Relaxed structures from a DFT study of Ta on B's site in BN (F-43m); neutral

They can include metastable forms, forms that only their symmetry keeps from distorting, and reference structures, such as a clean host or a free molecule. Many lattices were held, and may come from another functional.

A supercell with the defect (31 B, 32 N and 1 Ta atoms, net moment 2 μB), relaxed in r2SCAN:
64
Lattice="0 7.2267 0 -7.2267 0 0 0 0 7.2267" pbc="T T T"
B -3.613 0 0
Ta 0 0 0
B -5.367 1.86 0.036
B -3.613 3.614 0
B 0 3.614 0
B -1.859 5.368 0.036
N -2.71 0.9 0.9
N -4.481 2.746 0.908
N -0.9 2.711 0.9
N -6.326 4.517 0.9
N -2.745 4.482 0.908
N -4.516 6.327 0.9
N -6.125 1.102 1.101
N -1.101 6.126 1.101
B -3.602 1.814 1.813
B -5.413 3.625 1.813
B -1.813 3.602 1.813
B -3.624 5.414 1.813
B -5.367 0.037 1.859
B -7.19 1.86 1.859
B -0.036 5.368 1.859
B -1.859 7.191 1.859
N -4.481 0.908 2.745
N -0.9 0.9 2.71
N -6.318 2.746 2.745
N -2.709 2.71 2.709
N -4.517 4.517 2.709
N -0.908 4.482 2.745
N -6.326 6.327 2.71
N -2.745 6.319 2.745
B -3.613 0 3.613
B 0 0 3.613
B -5.413 1.814 3.624
B -1.813 1.814 3.602
B -3.613 3.614 3.613
B 0 3.614 3.613
B -5.413 5.414 3.602
B -1.813 5.414 3.624
N -6.326 0.9 4.516
N -2.745 0.908 4.481
N -4.517 2.71 4.517
N -0.908 2.746 4.481
N -6.318 4.482 4.481
N -2.709 4.517 4.517
N -4.481 6.319 4.481
N -0.9 6.327 4.516
B -1.859 0.037 5.367
B -3.624 1.814 5.413
B -0.036 1.86 5.367
B -5.413 3.602 5.413
B -1.813 3.625 5.413
B -7.19 5.368 5.367
B -3.602 5.414 5.413
B -5.367 7.191 5.367
N -1.101 1.102 6.125
N -6.125 6.126 6.125
N -4.516 0.9 6.326
N -6.326 2.711 6.326
N -2.745 2.746 6.318
N -4.481 4.482 6.318
N -0.9 4.517 6.326
N -2.71 6.327 6.326
B -1.859 1.86 7.19
B -5.367 5.368 7.19

A supercell with the defect (107 B, 108 N and 1 Ta atoms, net moment 2 μB), relaxed in r2SCAN:
216
Lattice="0 10.84 0 -10.84 0 0 0 0 10.84" pbc="T T T"
B -7.221 0 0
B -3.618 0 0
B -5.42 1.811 0
B -8.972 1.868 0.038
B -7.204 3.636 0.004
B 0 3.619 0
B -9.029 5.42 0
B -5.42 5.42 0
B -1.81 5.42 0
B -3.637 7.204 0.004
B 0 7.222 0
B -5.42 9.03 0
B -1.869 8.971 0.039
Ta -0.004 10.836 0.005
N -6.319 0.907 0.907
N -2.715 0.9 0.9
N -4.52 2.715 0.905
N -0.9 2.716 0.9
N -8.078 2.762 0.912
N -9.933 4.521 0.907
N -6.312 4.528 0.906
N -2.715 4.521 0.905
N -8.125 6.32 0.905
N -4.528 6.312 0.906
N -0.907 6.319 0.907
N -9.94 8.125 0.9
N -6.32 8.125 0.905
N -2.763 8.077 0.913
N -8.124 9.94 0.9
N -4.521 9.933 0.907
N -9.733 1.107 1.106
N -1.111 9.729 1.111
B -5.42 0 1.81
B -7.202 1.822 1.821
B -3.616 1.809 1.808
B -9.018 3.638 1.821
B -5.416 3.619 1.811
B -1.808 3.617 1.808
B -7.221 5.424 1.811
B -3.619 5.416 1.811
B 0 5.42 1.81
B -9.031 7.224 1.808
B -5.424 7.221 1.811
B -1.822 7.201 1.822
B -7.223 9.032 1.808
B -3.639 9.018 1.822
B -8.972 0.039 1.866
B -10.801 1.868 1.866
B -0.039 8.971 1.869
B -1.869 10.801 1.869
N -4.521 0.905 2.715
N -0.9 0.9 2.715
N -6.312 2.719 2.719
N -2.71 2.71 2.71
N -8.121 4.528 2.719
N -4.517 4.516 2.714
N -0.905 4.521 2.715
N -9.935 6.319 2.715
N -6.324 6.323 2.714
N -2.719 6.312 2.719
N -8.13 8.13 2.71
N -4.528 8.121 2.719
N -9.94 9.94 2.715
N -6.32 9.935 2.715
N -8.078 0.912 2.762
N -9.928 2.762 2.762
N -0.913 8.077 2.763
N -2.763 9.927 2.763
B -7.204 0.004 3.636
B 0 0 3.618
B -9.018 1.822 3.638
B -5.416 1.811 3.619
B -1.808 1.809 3.616
B -10.836 3.636 3.636
B -7.22 3.62 3.619
B -3.614 3.614 3.614
B -9.029 5.424 3.619
B -5.42 5.42 3.616
B -1.811 5.416 3.619
B -7.226 7.226 3.614
B -3.62 7.22 3.62
B -0.004 7.204 3.637
B -9.031 9.032 3.616
B -5.424 9.029 3.619
B -1.822 9.018 3.639
B -3.637 10.836 3.637
N -9.933 0.907 4.521
N -6.312 0.906 4.528
N -2.715 0.905 4.521
N -8.121 2.719 4.528
N -4.517 2.713 4.517
N -0.905 2.715 4.52
N -9.934 4.528 4.528
N -6.321 4.519 4.519
N -2.714 4.516 4.517
N -8.127 6.323 4.517
N -4.519 6.321 4.519
N -0.906 6.312 4.528
N -9.935 8.125 4.521
N -6.324 8.127 4.517
N -2.719 8.121 4.528
N -8.125 9.935 4.52
N -4.528 9.934 4.528
N -0.907 9.933 4.521
B -9.029 0 5.42
B -5.42 0 5.42
B -1.81 0 5.42
B -7.221 1.811 5.424
B -3.619 1.811 5.416
B 0 1.811 5.42
B -9.029 3.619 5.424
B -5.42 3.616 5.42
B -1.811 3.619 5.416
B -7.224 5.42 5.42
B -3.616 5.42 5.42
B 0 5.42 5.42
B -9.029 7.221 5.416
B -5.42 7.224 5.42
B -1.811 7.221 5.424
B -7.221 9.029 5.416
B -3.619 9.029 5.424
B 0 9.03 5.42
N -8.125 0.905 6.319
N -4.528 0.906 6.312
N -0.907 0.907 6.319
N -9.935 2.715 6.319
N -6.323 2.713 6.323
N -2.719 2.719 6.312
N -8.127 4.517 6.323
N -4.519 4.519 6.321
N -0.906 4.528 6.312
N -9.934 6.312 6.312
N -6.321 6.321 6.321
N -2.714 6.323 6.324
N -8.121 8.121 6.312
N -4.517 8.127 6.324
N -0.905 8.125 6.319
N -9.933 9.933 6.319
N -6.312 9.934 6.312
N -2.715 9.935 6.32
B -3.636 0.004 7.204
B 0 0 7.221
B -9.031 1.809 7.223
B -5.424 1.811 7.221
B -1.821 1.822 7.202
B -7.226 3.614 7.226
B -3.619 3.62 7.22
B -0.004 3.636 7.204
B -9.029 5.416 7.221
B -5.42 5.42 7.224
B -1.811 5.424 7.221
B -10.836 7.204 7.204
B -7.22 7.221 7.22
B -3.614 7.226 7.226
B -9.018 9.019 7.202
B -5.416 9.029 7.221
B -1.808 9.032 7.223
B -7.204 10.836 7.204
N -9.94 0.9 8.124
N -6.319 0.905 8.125
N -2.762 0.912 8.078
N -8.13 2.71 8.13
N -4.528 2.719 8.121
N -0.912 2.762 8.078
N -9.935 4.521 8.125
N -6.323 4.517 8.127
N -2.719 4.528 8.121
N -8.121 6.312 8.121
N -4.517 6.323 8.127
N -0.905 6.32 8.125
N -9.928 8.078 8.078
N -6.312 8.121 8.121
N -2.71 8.13 8.13
N -8.078 9.928 8.078
N -4.52 9.935 8.125
N -0.9 9.94 8.124
B -5.42 0 9.029
B -1.866 0.039 8.972
B -7.223 1.809 9.032
B -3.638 1.822 9.018
B -0.038 1.868 8.972
B -9.031 3.617 9.031
B -5.424 3.619 9.029
B -1.821 3.638 9.018
B -7.221 5.416 9.029
B -3.619 5.424 9.029
B 0 5.42 9.029
B -9.018 7.202 9.018
B -5.416 7.221 9.029
B -1.808 7.224 9.031
B -10.801 8.974 8.972
B -7.202 9.019 9.018
B -3.616 9.032 9.031
B -8.972 10.802 8.972
N -1.106 1.107 9.733
N -9.733 9.734 9.733
N -8.124 0.9 9.94
N -4.521 0.907 9.933
N -9.94 2.716 9.94
N -6.319 2.715 9.935
N -2.762 2.762 9.928
N -8.125 4.521 9.935
N -4.528 4.528 9.934
N -0.907 4.521 9.933
N -9.933 6.32 9.933
N -6.312 6.312 9.934
N -2.715 6.319 9.935
N -8.078 8.078 9.928
N -4.521 8.125 9.935
N -0.9 8.125 9.94
N -6.319 9.933 9.933
N -2.715 9.94 9.94
B -1.866 1.868 10.801
B -3.636 3.636 10.836
B -7.204 7.204 10.836
B -8.972 8.974 10.801

A supercell with the defect (31 B, 32 N and 1 Ta atoms, net moment 2 μB), relaxed in HSE06 with r2SCAN's correction to the forces for the k-mesh:
64
Lattice="0 7.1949 0 -7.1949 0 0 0 0 7.1949" pbc="T T T"
Ta 0 0 0
B -5.342 1.853 0.034
B -1.851 5.344 0.034
N -2.699 0.895 0.897
N -4.462 2.732 0.905
N -0.897 2.697 0.897
N -6.3 4.496 0.897
N -2.735 4.46 0.905
N -4.498 6.298 0.897
N -6.098 1.097 1.098
N -1.099 6.095 1.099
B -3.586 1.806 1.804
B -5.389 3.609 1.804
B -1.805 3.588 1.805
B -3.607 5.39 1.805
B -5.342 0.036 1.851
B -7.159 1.853 1.851
B -0.034 5.344 1.851
B -1.851 7.161 1.851
N -4.462 0.903 2.734
N -0.897 0.895 2.699
N -6.292 2.733 2.734
N -2.699 2.697 2.699
N -4.498 4.496 2.699
N -0.905 4.46 2.735
N -6.3 6.298 2.699
N -2.735 6.29 2.735
B -7.194 0.001 3.596
B -3.597 0.001 3.597
B -5.388 1.806 3.607
B -1.804 1.806 3.586
B -7.194 3.598 3.597
B -3.596 3.598 3.596
B -5.389 5.39 3.586
B -1.805 5.39 3.607
N -6.299 0.895 4.498
N -2.734 0.903 4.462
N -4.498 2.697 4.498
N -0.905 2.732 4.462
N -6.292 4.461 4.462
N -2.699 4.496 4.498
N -4.462 6.29 4.462
N -0.897 6.298 4.498
B -1.851 0.036 5.342
B -0.034 1.853 5.342
B -7.159 5.344 5.342
B -5.342 7.161 5.342
B -3.607 1.806 5.388
B -5.388 3.588 5.388
B -1.804 3.609 5.389
B -3.586 5.39 5.389
N -1.098 1.097 6.098
N -6.098 6.097 6.098
N -4.498 0.895 6.299
N -6.299 2.697 6.299
N -2.734 2.733 6.292
N -4.462 4.461 6.292
N -0.897 4.496 6.3
N -2.699 6.298 6.3
B -3.596 0.001 7.194
B -1.851 1.853 7.159
B -7.194 3.598 7.194
B -3.597 3.598 7.194
B -5.342 5.344 7.159

A supercell with the defect (31 B, 32 N and 1 Ta atoms, net moment 2 μB), relaxed in PBEsol with r2SCAN's correction to the forces for the k-mesh:
64
Lattice="0 7.2134 0 -7.2134 0 0 0 0 7.2134" pbc="T T T"
B -5.358 1.856 0.025
B -1.863 5.351 0.03
Ta -0.031 7.183 0.031
N -2.703 0.898 0.898
N -4.477 2.737 0.907
N -0.898 2.71 0.898
N -6.315 4.511 0.898
N -2.745 4.468 0.908
N -4.503 6.315 0.898
N -6.118 1.095 1.084
N -1.119 6.095 1.119
B -5.355 0.033 1.844
B -3.596 1.812 1.808
B -7.18 1.859 1.844
B -5.402 3.617 1.808
B -1.809 3.596 1.809
B -3.617 5.404 1.809
B -0.03 5.351 1.863
B -1.863 7.183 1.863
N -4.476 0.906 2.739
N -0.898 0.898 2.703
N -6.308 2.738 2.739
N -2.706 2.703 2.706
N -4.51 4.508 2.706
N -0.908 4.468 2.745
N -6.315 6.315 2.703
N -2.745 6.306 2.745
B -7.21 0.003 3.603
B -3.609 0.002 3.609
B -5.401 1.812 3.614
B -1.808 1.812 3.596
B -7.211 3.605 3.609
B -3.605 3.608 3.605
B -5.402 5.406 3.596
B -1.809 5.404 3.617
N -6.314 0.9 4.507
N -2.738 0.906 4.476
N -4.508 2.705 4.508
N -0.907 2.737 4.477
N -6.308 4.475 4.476
N -2.706 4.508 4.51
N -4.477 6.307 4.477
N -0.898 6.315 4.503
B -1.844 0.033 5.355
B -3.614 1.812 5.401
B -0.025 1.856 5.358
B -5.402 3.6 5.402
B -1.808 3.617 5.402
B -7.18 5.37 5.355
B -3.596 5.406 5.402
B -5.358 7.189 5.358
N -1.084 1.095 6.118
N -6.119 6.13 6.118
N -4.507 0.9 6.314
N -6.314 2.706 6.314
N -2.738 2.738 6.308
N -4.476 4.475 6.308
N -0.898 4.511 6.315
N -2.703 6.315 6.315
B -3.603 0.003 7.21
B -1.844 1.859 7.18
B -7.21 3.61 7.21
B -3.609 3.605 7.211
B -5.355 5.37 7.18
